Relaxed structures: NiTi2O5

One point defect at a time was put into NiTi2O5: O vacancy (next to 2 Ni and 2 Ti); O vacancy (next to 1 Ni and 2 Ti). The perfect cell has 48 atoms. Its lattice was held, and the atoms relaxed.

NiTi2O5 (Cmcm), spin-polarized, relaxed in r2SCAN:
{"group": "Cmcm", "cell": {"a": 3.787, "b": 9.558, "c": 9.92}, "sites": [["Ni", "4c", 0, 0.1947, 0.25], ["O", "4c", 0, 0.2261, 0.75], ["O", "8f", 0, 0.0472, 0.1137], ["O", "8f", 0, 0.3165, 0.063], ["Ti", "8f", 0, 0.1353, 0.5683]]}

NiTi2O5 (Cmcm), spin-polarized, relaxed in PBEsol:
{"group": "Cmcm", "cell": {"a": 3.79, "b": 9.481, "c": 9.842}, "sites": [["Ni", "4c", 0, 0.1952, 0.25], ["O", "4c", 0, 0.2287, 0.75], ["O", "8f", 0, 0.0478, 0.1147], ["O", "8f", 0, 0.3162, 0.0642], ["Ti", "8f", 0, 0.1362, 0.5682]]}

NiTi2O5 (Cmcm), spin-polarized, relaxed in r2SCAN+rVV10:
{"group": "Cmcm", "cell": {"a": 3.782, "b": 9.534, "c": 9.886}, "sites": [["Ni", "4c", 0, 0.1949, 0.25], ["O", "4c", 0, 0.227, 0.75], ["O", "8f", 0, 0.0471, 0.1141], ["O", "8f", 0, 0.3162, 0.0631], ["Ti", "8f", 0, 0.1356, 0.5683]]}

A neutral O vacancy (next to 2 Ni and 2 Ti) in NiTi2O5 (Cmcm), 48-atom cell, spin-polarized, relaxed in r2SCAN:
{"group": "Amm2", "cell": {"a": 9.92, "b": 11.361, "c": 9.558}, "sites": [["Ni", "2a", 0, 0, 0.5312], ["Ni", "2b", 0.5, 0, 0.1396], ["Ni", "4d", 0, 0.1707, 0.0278], ["Ni", "4e", 0.5, 0.1551, 0.641], ["O", "2a", 0, 0, 0.1029], ["O", "4c", 0.1316, 0, 0.3754], ["O", "4c", 0.1811, 0, 0.6521], ["O", "4c", 0.3107, 0, 0.0161], ["O", "4c", 0.3629, 0, 0.2854], ["O", "4d", 0, 0.1669, 0.609], ["O", "4e", 0.5, 0.1654, 0.0597], ["O", "8f", 0.1375, 0.1749, 0.8824], ["O", "8f", 0.1902, 0.1687, 0.1468], ["O", "8f", 0.3274, 0.159, 0.5191], ["O", "8f", 0.3645, 0.1624, 0.788], ["Ti", "4c", 0.1836, 0, 0.1862], ["Ti", "4c", 0.298, 0, 0.4607], ["Ti", "8f", 0.1829, 0.1665, 0.7019], ["Ti", "8f", 0.3227, 0.1695, 0.9711]]}

A neutral O vacancy (next to 2 Ni and 2 Ti) in NiTi2O5 (Cmcm), 48-atom cell, spin-polarized, relaxed in PBEsol:
{"group": "Amm2", "cell": {"a": 9.842, "b": 11.369, "c": 9.481}, "sites": [["Ni", "2a", 0, 0, 0.531], ["Ni", "2b", 0.5, 0, 0.1396], ["Ni", "4d", 0, 0.1709, 0.0288], ["Ni", "4e", 0.5, 0.1524, 0.6416], ["O", "2a", 0, 0, 0.103], ["O", "4c", 0.1313, 0, 0.377], ["O", "4c", 0.1815, 0, 0.6529], ["O", "4c", 0.3076, 0, 0.0152], ["O", "4c", 0.3639, 0, 0.2842], ["O", "4d", 0, 0.1665, 0.6076], ["O", "4e", 0.5, 0.1631, 0.0576], ["O", "8f", 0.1362, 0.1754, 0.8831], ["O", "8f", 0.1905, 0.1685, 0.1476], ["O", "8f", 0.3291, 0.1592, 0.5191], ["O", "8f", 0.3655, 0.1604, 0.7863], ["Ti", "4c", 0.1835, 0, 0.1861], ["Ti", "4c", 0.2997, 0, 0.4616], ["Ti", "8f", 0.1829, 0.1662, 0.7017], ["Ti", "8f", 0.3232, 0.1693, 0.9719]]}

A neutral O vacancy (next to 2 Ni and 2 Ti) in NiTi2O5 (Cmcm), 48-atom cell, spin-polarized, relaxed in r2SCAN+rVV10:
{"group": "Amm2", "cell": {"a": 9.886, "b": 11.345, "c": 9.534}, "sites": [["Ni", "2a", 0, 0, 0.5314], ["Ni", "2b", 0.5, 0, 0.139], ["Ni", "4d", 0, 0.1705, 0.0283], ["Ni", "4e", 0.5, 0.154, 0.6401], ["O", "2a", 0, 0, 0.1021], ["O", "4c", 0.1314, 0, 0.3756], ["O", "4c", 0.1813, 0, 0.6524], ["O", "4c", 0.3108, 0, 0.0157], ["O", "4c", 0.3634, 0, 0.2853], ["O", "4d", 0, 0.1668, 0.6084], ["O", "4e", 0.5, 0.1658, 0.0607], ["O", "8f", 0.1372, 0.1752, 0.8827], ["O", "8f", 0.1903, 0.1686, 0.1473], ["O", "8f", 0.3271, 0.1593, 0.5188], ["O", "8f", 0.365, 0.162, 0.7877], ["Ti", "4c", 0.1837, 0, 0.1865], ["Ti", "4c", 0.2987, 0, 0.461], ["Ti", "8f", 0.183, 0.1665, 0.7018], ["Ti", "8f", 0.3227, 0.1694, 0.9711]]}

A neutral O vacancy (next to 1 Ni and 2 Ti) in NiTi2O5 (Cmcm), 48-atom cell, spin-polarized, relaxed in r2SCAN:
47
Lattice="5.6806 -4.779 0 -5.6806 -4.779 0 0 0 -9.9199" pbc="T T T"
O -0.016 -6.521 -9.255
Ti 1.894 -6.307 -9.303
O 1.894 -1.941 -9.313
O -1.878 -1.742 -9.255
Ti -1.873 -6.107 -9.194
Ti -0.02 -1.328 -9.194
O 0.031 -9.121 -8.79
O -1.924 -4.342 -8.79
Ni 1.894 -3.072 -7.653
Ni -0.014 -7.699 -7.423
O -1.935 -6.955 -7.427
O 1.894 -6.935 -7.444
Ni -1.88 -2.92 -7.423
O 0.041 -2.176 -7.427
O 1.894 -4.306 -6.17
O 0.015 -9.095 -6.078
O -1.908 -4.316 -6.078
O -0.004 -6.527 -5.608
Ti -1.909 -6.07 -5.627
Ti 1.894 -6.074 -5.637
O -1.889 -1.748 -5.608
Ti 0.016 -1.291 -5.627
O 1.894 -1.698 -5.484
Ti 1.894 -3.457 -4.414
Ti 0.006 -8.246 -4.297
O -1.888 -7.776 -4.313
O 1.894 -7.759 -4.32
Ti -1.9 -3.467 -4.297
O -0.006 -2.997 -4.313
O -1.853 -5.194 -3.817
O 1.894 -5.18 -3.837
O -0.041 -0.415 -3.817
Ni -1.847 -6.629 -2.512
O 1.894 -2.548 -2.51
Ni -0.046 -1.85 -2.512
O 0.034 -7.364 -2.445
Ni 1.894 -6.55 -2.446
O -1.927 -2.585 -2.445
O -1.91 -5.262 -1.127
O 0.016 -0.483 -1.127
O 1.894 -5.14 -0.896
Ti 1.894 -3.317 -0.825
Ti -0.037 -8.318 -0.69
Ti -1.857 -3.539 -0.69
O -1.877 -7.838 -0.626
O 1.894 -7.803 -0.584
O -0.017 -3.059 -0.626

A neutral O vacancy (next to 1 Ni and 2 Ti) in NiTi2O5 (Cmcm), 48-atom cell, spin-polarized, relaxed in PBEsol:
47
Lattice="5.6846 -4.7407 0 -5.6846 -4.7407 0 0 0 -9.8421" pbc="T T T"
Ti 1.895 -6.397 -9.284
O 1.895 -1.886 -9.297
O -0.008 -6.499 -9.189
O -1.886 -1.758 -9.189
Ti -1.883 -6.107 -9.103
Ti -0.012 -1.366 -9.103
O 0.021 -9.095 -8.686
O -1.916 -4.354 -8.686
Ni 1.895 -2.91 -7.613
Ni -0.008 -7.624 -7.392
O 1.895 -6.861 -7.406
Ni -1.887 -2.883 -7.392
O -1.955 -6.911 -7.336
O 0.06 -2.17 -7.336
O 1.895 -4.186 -6.191
O 0.023 -8.962 -6.039
O -1.917 -4.221 -6.039
O 0.004 -6.411 -5.583
Ti -1.904 -5.96 -5.572
Ti 1.895 -5.941 -5.621
O -1.899 -1.67 -5.583
Ti 0.009 -1.22 -5.572
O 1.895 -1.594 -5.402
Ti 1.895 -3.36 -4.414
Ti 0.011 -8.122 -4.253
O -1.887 -7.674 -4.299
O 1.895 -7.651 -4.306
Ti -1.906 -3.381 -4.253
O -0.008 -2.933 -4.299
O 1.895 -5.098 -3.86
O -1.833 -5.116 -3.784
O -0.062 -0.375 -3.784
Ni -1.828 -6.582 -2.536
Ni 1.895 -6.49 -2.51
O 1.895 -2.567 -2.492
Ni -0.067 -1.841 -2.536
O 0.053 -7.352 -2.386
O -1.947 -2.611 -2.386
O -1.858 -5.295 -1.121
O -0.037 -0.554 -1.121
O 1.895 -5.166 -0.884
Ti 1.895 -3.325 -0.833
Ti -0.077 -8.313 -0.68
Ti -1.818 -3.572 -0.68
O -1.901 -7.865 -0.497
O -3.79 -3.169 -0.472
O 0.006 -3.124 -0.497
